Relaxed structures: Co7PdNi2

In Co7PdNi2, every Pd atom was replaced by Ru or Rh. Each began in the structure of Co7PdNi2, and the atoms and the lattice relaxed within its symmetry.

Co7PdNi2 (P3m1), spin-polarized, relaxed in PBEsol (VASP):
{"group": "P3m1", "cell": {"a": 2.501, "c": 20.086}, "sites": [["Co", "1b", "1/3", "2/3", 0.0512], ["Co", "1b", "1/3", "2/3", 0.2478], ["Co", "1b", "1/3", "2/3", 0.4449], ["Co", "1b", "1/3", "2/3", 0.8557], ["Co", "1c", "2/3", "1/3", 0.5401], ["Co", "1c", "2/3", "1/3", 0.7599], ["Co", "1c", "2/3", "1/3", 0.9547], ["Ni", "1c", "2/3", "1/3", 0.1496], ["Ni", "1c", "2/3", "1/3", 0.346], ["Pd", "1b", "1/3", "2/3", 0.6501]]}

Co7RuNi2 (P3m1), spin-polarized, relaxed in PBEsol (VASP):
{"group": "P3m1", "cell": {"a": 2.498, "c": 19.865}, "sites": [["Co", "1b", "1/3", "2/3", 0.05], ["Co", "1b", "1/3", "2/3", 0.2488], ["Co", "1b", "1/3", "2/3", 0.4477], ["Co", "1b", "1/3", "2/3", 0.8529], ["Co", "1c", "2/3", "1/3", 0.5452], ["Co", "1c", "2/3", "1/3", 0.755], ["Co", "1c", "2/3", "1/3", 0.9521], ["Ni", "1c", "2/3", "1/3", 0.1496], ["Ni", "1c", "2/3", "1/3", 0.3481], ["Ru", "1b", "1/3", "2/3", 0.6504]]}

Co7RhNi2 (P3m1), spin-polarized, relaxed in PBEsol (VASP):
{"group": "P3m1", "cell": {"a": 2.499, "c": 19.982}, "sites": [["Co", "1b", "1/3", "2/3", 0.0506], ["Co", "1b", "1/3", "2/3", 0.2483], ["Co", "1b", "1/3", "2/3", 0.4464], ["Co", "1b", "1/3", "2/3", 0.8543], ["Co", "1c", "2/3", "1/3", 0.5428], ["Co", "1c", "2/3", "1/3", 0.7573], ["Co", "1c", "2/3", "1/3", 0.9535], ["Ni", "1c", "2/3", "1/3", 0.1496], ["Ni", "1c", "2/3", "1/3", 0.347], ["Rh", "1b", "1/3", "2/3", 0.6503]]}
